Monoclinic Co3Ga2SnGe from first principles

This crystal was built from Co3Ga2Ge2 (Immm) by replacing 50% of the Ge by Sn in an ordered pattern.

Method
The geometry is from r2SCAN (our DFT code, 500 eV cutoff) under symmetry constraints. Single-point runs followed with the hybrid HSE06 (our DFT code). Values from PBEsol (our DFT code) follow a separate relaxation.

Computing times, on virtual CPUs of a shared AMD EPYC server
Method | k-points | One run
r2SCAN (our DFT code) | 7×6×7 | 2.7 min on 8 CPUs
r2SCAN (VASP) | 7×6×7 | not given
PBEsol (our DFT code) | 7×6×7 | 83 s on 6 CPUs
HSE06 (our DFT code) | 7×6×7 | 4.5 min on 16 CPUs
HISS (our DFT code) | 7×6×7 | 5.9 min on 16 CPUs
PBEsol+DMFT (w2dynamics) | 6×6×6 | not given
One run is the wall time to compute the 14-atom cell from scratch, at fixed geometry with those k-points, plus any analysis of its bands, orbitals and charges, which differs between methods. DMFT's k-points and times are for primitive cells, which can have fewer atoms, and one run covers its bands and all the iterations of its loop.

r2SCAN tends to overstate a metal's moments. HSE06 tends to make a metal's bands too wide and its moments too large, so a GGA is often nearer to measurement. The density of states is a broadened average over interpolated bands, and can be 20% or more from the value at the Fermi level itself. The spins were started parallel, and another order may lie lower.

Structure
{"space_group": "C2/c (No. 15)", "abc_angstrom": [5.839, 11.548, 5.809], "angles": [90, 91.26, 90], "sites": [["Co", "4d", 0.25, 0.75, 0], ["Co", "8f", 0.2347, 0.011, 0.5045], ["Ga", "4e", 0, 0.3692, 0.25], ["Ga", "4e", 0, 0.1343, 0.25], ["Sn", "4e", 0, 0.6283, 0.25], ["Ge", "4e", 0, 0.1226, 0.75]]}

Properties
Formation energy (eV/atom): r2SCAN gives −0.039, PBEsol gives −0.194
Spin moment per atom (μB): r2SCAN gives 0.23, HSE06 gives 0.37, PBEsol gives 0.10
Volume per atom (Å³): r2SCAN gives 13.98, PBEsol gives 13.78
Density of states within 0.4 eV of E_F (states/eV per atom): r2SCAN gives 0.43, HSE06 gives 0.20, PBEsol gives 0.60

It has no band gap in r2SCAN, and the states at the Fermi level are mainly Co d. It has none in HSE06 or HISS either. Dynamical mean-field theory (PBEsol+DMFT in w2dynamics; U = 7.3 eV and J = 0.88 eV on Co d) describes the paramagnet at 600 K. Such results depend on U and J. The paramagnet is a Fermi liquid. It has a mass enhancement of 1.5 and no large unscreened d moment.

Stability
At 0 K, the machine-learned potential PET-OMat-S finds almost no stiffness against one strain. Its r2SCAN energy of mixing from Co3Ga2Ge2 and Co3Ga2Sn2 in the Immm structure is +6 meV/atom.